Relaxed structures: NaMoCl6

In NaMoCl6, every Na atom was replaced by Li or K. Each began in the structure of NaMoCl6, and the atoms and the lattice relaxed within its symmetry.

NaMoCl6 (R-3), spin-polarized, relaxed in PBEsol (our DFT code):
{"group": "R-3", "cell": {"a": 6.306, "c": 17.291}, "sites": [["Cl", "18f", 0.0168, 0.3815, 0.0899], ["Mo", "3b", 0, 0, 0.5], ["Na", "3a", 0, 0, 0]]}

NaMoCl6 (R-3), spin-polarized, relaxed in LDA (VASP):
{"group": "R-3", "cell": {"a": 6.095, "c": 16.688}, "sites": [["Cl", "18f", 0.0041, 0.3765, 0.088], ["Mo", "3b", 0, 0, 0.5], ["Na", "3a", 0, 0, 0]]}

NaMoCl6 (R-3), spin-polarized, relaxed in vdW-DF (SIESTA):
{"group": "R-3", "cell": {"a": 6.397, "c": 17.44}, "sites": [["Cl", "18f", 0.0125, 0.3813, 0.0892], ["Mo", "3b", 0, 0, 0.5], ["Na", "3a", 0, 0, 0]]}

LiMoCl6 (R-3), spin-polarized, relaxed in r2SCAN (our DFT code):
{"group": "R-3", "cell": {"a": 6.161, "c": 16.778}, "sites": [["Cl", "18f", 0.001, 0.311, 0.58], ["Li", "3a", 0, 0, 0], ["Mo", "3b", 0, 0, 0.5]]}

LiMoCl6 (R-3), spin-polarized, relaxed in vdW-DF (SIESTA):
{"group": "R-3", "cell": {"a": 6.214, "c": 16.905}, "sites": [["Cl", "18f", 0.0092, 0.6913, 0.4198], ["Li", "3a", 0, 0, 0], ["Mo", "3b", 0, 0, 0.5]]}

KMoCl6 (R-3), spin-polarized, relaxed in LDA (VASP):
{"group": "R-3", "cell": {"a": 6.33, "c": 17.316}, "sites": [["Cl", "18f", 0.0009, 0.4167, 0.0907], ["K", "3a", 0, 0, 0], ["Mo", "3b", 0, 0, 0.5]]}

KMoCl6 (R-3), spin-polarized, relaxed in r2SCAN (our DFT code):
{"group": "R-3", "cell": {"a": 6.618, "c": 18.343}, "sites": [["Cl", "18f", 0.0166, 0.5997, 0.0935], ["K", "3a", 0, 0, 0], ["Mo", "3b", 0, 0, 0.5]]}

KMoCl6 (R-3), spin-polarized, relaxed in vdW-DF (SIESTA):
{"group": "R-3", "cell": {"a": 6.64, "c": 17.939}, "sites": [["Cl", "18f", 0.0092, 0.4172, 0.0917], ["K", "3a", 0, 0, 0], ["Mo", "3b", 0, 0, 0.5]]}
